Magnetic moments of Ho4Co3Ga16 (P4/mmm)

The starting structure is Materials Project mp-978039.

Method
VASP relaxed the atoms and the lattice in PBE, with PBE PAW potentials (Co, Ga_d, Ho_3), a 520 eV cutoff, Gaussian smearing of 0.1 eV and 5×5×3 k-points along the computed cell's own vectors. The spins are collinear and spin–orbit coupling is left out, so no moment has an orbital part. An atom's moment is the part within a sphere round it, so the atoms' moments needn't add up to the cell's.

Computing times, on virtual CPUs of a shared Intel Xeon server
Method | k-points | Work | Runs | Total CPU time
PBE (VASP) | 5×5×3 | 1 cell of 23 atoms, relaxed | 4 | 5 h
A total includes any relaxation, mostly from another method's geometry, and further runs for band edges, spin states, other properties or references, whose cells and meshes can differ.

The 4f electrons of Ho are frozen in the core, as in Ho³⁺, so no computed moment includes theirs. By Hund's rules the free ion has 10 μB, from spin and orbit together, and a crystal's field can lower that. The PBE formation energy is against the pure elements, each relaxed by the same method, and has no fitted corrections. In a test on known compounds, such values lay typically 0.05 eV per atom from measured enthalpies, and over 0.18 in one case of ten. It doesn't show whether the crystal is stable against other compounds.

Structure
The crystal is tetragonal (P4/mmm). Its 23-atom cell in extended XYZ format, in Å:
23
Lattice="6.0166 0 0 0 6.0166 0 0 0 11.0909" pbc="T T T"
Co 3.008 0 5.545
Co 0 3.008 5.545
Co 3.008 3.008 0
Ga 3.008 3.008 2.416
Ga 3.008 3.008 8.675
Ga 0 0 2.16
Ga 0 0 8.931
Ga 4.695 4.695 0
Ga 1.321 1.321 0
Ga 4.695 1.321 0
Ga 1.321 4.695 0
Ga 4.51 4.51 4.262
Ga 1.507 1.507 4.262
Ga 4.51 1.507 6.829
Ga 1.507 4.51 6.829
Ga 1.507 1.507 6.829
Ga 4.51 4.51 6.829
Ga 4.51 1.507 4.262
Ga 1.507 4.51 4.262
Ho 3.008 0 2.166
Ho 3.008 0 8.925
Ho 0 3.008 8.925
Ho 0 3.008 2.166

Spin moments in μB, without the 4f electrons of Ho, in the same order of atoms:
PBE: 0.00 0.00 0.00 0.00 0.00 0.00 0.00 0.00 0.00 0.00 0.00 0.00 0.00 0.00 0.00 0.00 0.00 0.00 0.00 0.00 0.00 0.00 0.00

Results
Net spin moment of the 23-atom cell, without the 4f electrons of Ho: PBE gives 0.00 μB
Formation energy: PBE gives −0.504 eV/atom
Volume: PBE gives 17.46 Å³ per atom

In PBE the state given has no atom with a moment of 0.1 μB or more, and no gap or one of under 0.1 eV. Its spins started with sizes of 2.5 μB on Co. The crystal was first relaxed from a start with parallel spins, and two other patterns of signs were then tried at that geometry. Both ended with much the same moments as the first. An order that wasn't tried may lie lower. The relaxation kept the symmetry of the atoms and their starting spins. Any distortions of under 0.02 Å were then averaged out.